Relaxed structures: HfSHBr

In HfSHBr, a fraction x of the S atoms was replaced by Te. Every composition used one cell of 12 atoms with 3 of these sites, and the atoms and the lattice relaxed.

HfSHBr (R3m), relaxed in r2SCAN+D3(BJ) (our DFT code):
{"group": "R3m", "cell": {"a": 3.513, "c": 19.832}, "sites": [["Br", "3a", 0, 0, 0.7646], ["H", "3a", 0, 0, 0.3405], ["Hf", "3a", 0, 0, 0.9998], ["S", "3a", 0, 0, 0.5885]]}

HfSHBr (R3m), relaxed in rVV10 (our DFT code):
{"group": "R3m", "cell": {"a": 3.559, "c": 19.835}, "sites": [["Br", "3a", 0, 0, 0.7662], ["H", "3a", 0, 0, 0.3406], ["Hf", "3a", 0, 0, 0.9994], ["S", "3a", 0, 0, 0.5872]]}

HfSHBr (R3m), relaxed in r2SCAN+rVV10 (our DFT code):
{"group": "R3m", "cell": {"a": 3.514, "c": 19.837}, "sites": [["Br", "3a", 0, 0, 0.7646], ["H", "3a", 0, 0, 0.3405], ["Hf", "3a", 0, 0, 0.9998], ["S", "3a", 0, 0, 0.5884]]}

HfSHBr (started in R3m), relaxed in optB88-vdW (CP2K):
{"group": "Cm", "cell": {"a": 6.116, "b": 3.531, "c": 6.918, "beta": 107.16}, "sites": [["Br", "2a", 0.2655, 0.5, 0.2962], ["H", "2a", 0.3406, 0, 0.0218], ["Hf", "2a", 0.4994, 0.5, 0.9985], ["S", "2a", 0.0878, 0.5, 0.7636]]}

Hf3TeS2H3Br3 (Cm), relaxed in rVV10 (our DFT code):
{"group": "Cm", "cell": {"a": 6.238, "b": 10.803, "c": 7.268, "beta": 106.06}, "sites": [["Br", "2a", 0.2389, 0, 0.7175], ["Br", "4b", 0.241, 0.3318, 0.7091], ["H", "2a", 0.1543, 0.5, 0.9754], ["H", "4b", 0.1614, 0.1645, 0.9777], ["Hf", "2a", 0.4897, 0.5, 0.9938], ["Hf", "4b", 0.0019, 0.3292, 0.9939], ["S", "4b", 0.403, 0.3333, 0.2169], ["Te", "2a", 0.4224, 0, 0.2777]]}

Hf3TeS2H3Br3 (Cm), relaxed in r2SCAN+rVV10 (our DFT code):
{"group": "Cm", "cell": {"a": 6.16, "b": 10.668, "c": 7.273, "beta": 105.87}, "sites": [["Br", "2a", 0.2589, 0.5, 0.2776], ["Br", "4b", 0.2579, 0.1679, 0.2858], ["H", "2a", 0.3451, 0, 0.024], ["H", "4b", 0.3388, 0.3353, 0.0223], ["Hf", "2a", 0.0105, 0, 0.007], ["Hf", "4b", 0.4984, 0.1707, 0.0069], ["S", "4b", 0.0981, 0.1666, 0.787], ["Te", "2a", 0.0792, 0.5, 0.728]]}

Hf3TeS2H3Br3 (Cm), relaxed in HSE06+D3 (VASP):
{"group": "Cm", "cell": {"a": 6.126, "b": 10.609, "c": 7.345, "beta": 105.66}, "sites": [["Br", "2a", 0.2431, 0, 0.7271], ["Br", "4b", 0.2432, 0.3324, 0.7191], ["H", "2a", 0.1548, 0.5, 0.9763], ["H", "4b", 0.1612, 0.1647, 0.9776], ["Hf", "2a", 0.4893, 0.5, 0.9925], ["Hf", "4b", 0.0015, 0.3293, 0.9926], ["S", "4b", 0.4006, 0.3334, 0.2085], ["Te", "2a", 0.4196, 0, 0.2677]]}

Hf3TeS2H3Br3 (Cm), relaxed in optB88-vdW (CP2K):
{"group": "Cm", "cell": {"a": 6.195, "b": 10.729, "c": 7.295, "beta": 105.84}, "sites": [["Br", "2a", 0.2407, 0, 0.7213], ["Br", "4b", 0.2421, 0.3319, 0.7127], ["H", "2a", 0.1546, 0.5, 0.9752], ["H", "4b", 0.161, 0.1647, 0.9772], ["Hf", "2a", 0.4893, 0.5, 0.9936], ["Hf", "4b", 0.0021, 0.3291, 0.9939], ["S", "4b", 0.4018, 0.3334, 0.2137], ["Te", "2a", 0.4211, 0, 0.2743]]}

Hf3Te2SH3Br3 (Cm), relaxed in rVV10 (our DFT code):
{"group": "Cm", "cell": {"a": 6.319, "b": 10.942, "c": 7.436, "beta": 106.04}, "sites": [["Br", "2a", 0.4262, 0, 0.2919], ["Br", "4b", 0.4264, 0.3342, 0.2823], ["H", "2a", 0.0043, 0, 0.0233], ["H", "4b", 0.01, 0.3317, 0.0249], ["Hf", "2a", 0.1626, 0.5, 0.0136], ["Hf", "4b", 0.1756, 0.1623, 0.0136], ["S", "2a", 0.2675, 0, 0.7971], ["Te", "4b", 0.2479, 0.3332, 0.7365]]}

Hf3Te2SH3Br3 (Cm), relaxed in HSE06+D3 (VASP):
{"group": "Cm", "cell": {"a": 6.203, "b": 10.74, "c": 7.496, "beta": 105.64}, "sites": [["Br", "2a", 0.4242, 0, 0.2826], ["Br", "4b", 0.4231, 0.3339, 0.2733], ["H", "2a", 0.0046, 0, 0.0232], ["H", "4b", 0.0096, 0.3318, 0.0241], ["Hf", "2a", 0.1628, 0.5, 0.0146], ["Hf", "4b", 0.1759, 0.1623, 0.0146], ["S", "2a", 0.2696, 0, 0.8041], ["Te", "4b", 0.2508, 0.3333, 0.7461]]}

HfTeHBr (Cm), relaxed in r2SCAN+D3(BJ) (our DFT code):
{"group": "Cm", "cell": {"a": 6.318, "b": 3.647, "c": 7.513, "beta": 106.29}, "sites": [["Br", "2a", 0.2604, 0.5, 0.2812], ["H", "2a", 0.3419, 0, 0.0257], ["Hf", "2a", 0.007, 0, 0.0211], ["Te", "2a", 0.084, 0.5, 0.7522]]}

HfTeHBr (started in Cm), relaxed in rVV10 (our DFT code):
{"group": "R3m", "cell": {"a": 3.697, "c": 21.635}, "sites": [["Br", "3a", 0, 0, 0.762], ["H", "3a", 0, 0, 0.342], ["Hf", "3a", 0, 0, 0.007], ["Te", "3a", 0, 0, 0.5825]]}

HfTeHBr (started in Cm), relaxed in r2SCAN+rVV10 (our DFT code):
{"group": "R3m", "cell": {"a": 3.649, "c": 21.646}, "sites": [["Br", "3a", 0, 0, 0.7604], ["H", "3a", 0, 0, 0.3419], ["Hf", "3a", 0, 0, 0.007], ["Te", "3a", 0, 0, 0.5841]]}

HfTeHBr (Cm), relaxed in HSE06+D3 (VASP):
{"group": "Cm", "cell": {"a": 6.279, "b": 3.625, "c": 7.576, "beta": 106.06}, "sites": [["Br", "2a", 0.2409, 0, 0.7229], ["H", "2a", 0.1583, 0.5, 0.975], ["Hf", "2a", 0.4928, 0.5, 0.9783], ["Te", "2a", 0.4146, 0, 0.2435]]}

HfTeHBr (Cm), relaxed in optB88-vdW (CP2K):
{"group": "Cm", "cell": {"a": 6.381, "b": 3.684, "c": 7.559, "beta": 106.36}, "sites": [["Br", "2a", 0.2392, 0, 0.7182], ["H", "2a", 0.1576, 0.5, 0.9728], ["Hf", "2a", 0.4933, 0.5, 0.9795], ["Te", "2a", 0.4165, 0, 0.2492]]}
